Relaxed structures: La2Rh2Cd

Films of La2Rh2Cd with (100) faces were cut to different thicknesses. Each has the bulk's composition, and bare surfaces. Indices refer to the conventional cell of the ordered crystal (P4/mbm). The in-plane lattice was held at the bulk's, and all atoms relaxed.

La2Rh2Cd (P4/mbm), relaxed in PBEsol (VASP):
{"group": "P4/mbm", "cell": {"a": 7.592, "c": 3.884}, "sites": [["Cd", "2a", 0, 0, 0], ["La", "4h", 0.1674, 0.6674, 0.5], ["Rh", "4g", 0.1365, 0.3635, 0]]}

The (100) surface of La2Rh2Cd (P4/mbm), 3.8 Å film, relaxed in PBEsol (VASP):
5
Lattice="7.5923 0 0 0 3.8838 0 0 0 15.5419" pbc="T T F"
La 6.378 1.942 6.462
Rh 1.228 0 7.31
Cd 3.796 0 7.771
Rh 6.364 0 8.232
La 1.214 1.942 9.08

The (100) surface of La2Rh2Cd (P4/mbm), 7.6 Å film, relaxed in PBEsol (VASP):
10
Lattice="7.5923 0 0 0 3.8838 0 0 0 19.338" pbc="T T F"
La 6.906 1.942 6.367
Rh 0.987 0 7.341
Cd 3.647 0 7.294
Rh 6.114 0 8.307
La 1.326 1.942 9.379
La 5.122 1.942 9.959
Rh 2.318 0 11.031
Rh 4.783 0 11.997
Cd 7.444 0 12.044
La 3.11 1.942 12.971

The (100) surface of La2Rh2Cd (P4/mbm), 11.4 Å film, relaxed in PBEsol (VASP):
15
Lattice="7.5923 0 0 0 3.8838 0 0 0 23.1341" pbc="T T F"
La 6.648 1.942 6.434
Rh 0.824 0 7.231
Cd 3.552 0 7.401
Rh 6.025 0 8.431
La 1.351 1.942 9.192
La 5.126 1.942 10.181
Rh 2.744 0 10.675
Cd 0 0 11.567
Rh 4.849 0 12.459
La 2.466 1.942 12.953
La 6.241 1.942 13.942
Rh 1.567 0 14.703
Cd 4.041 0 15.733
Rh 6.768 0 15.903
La 0.945 1.942 16.7
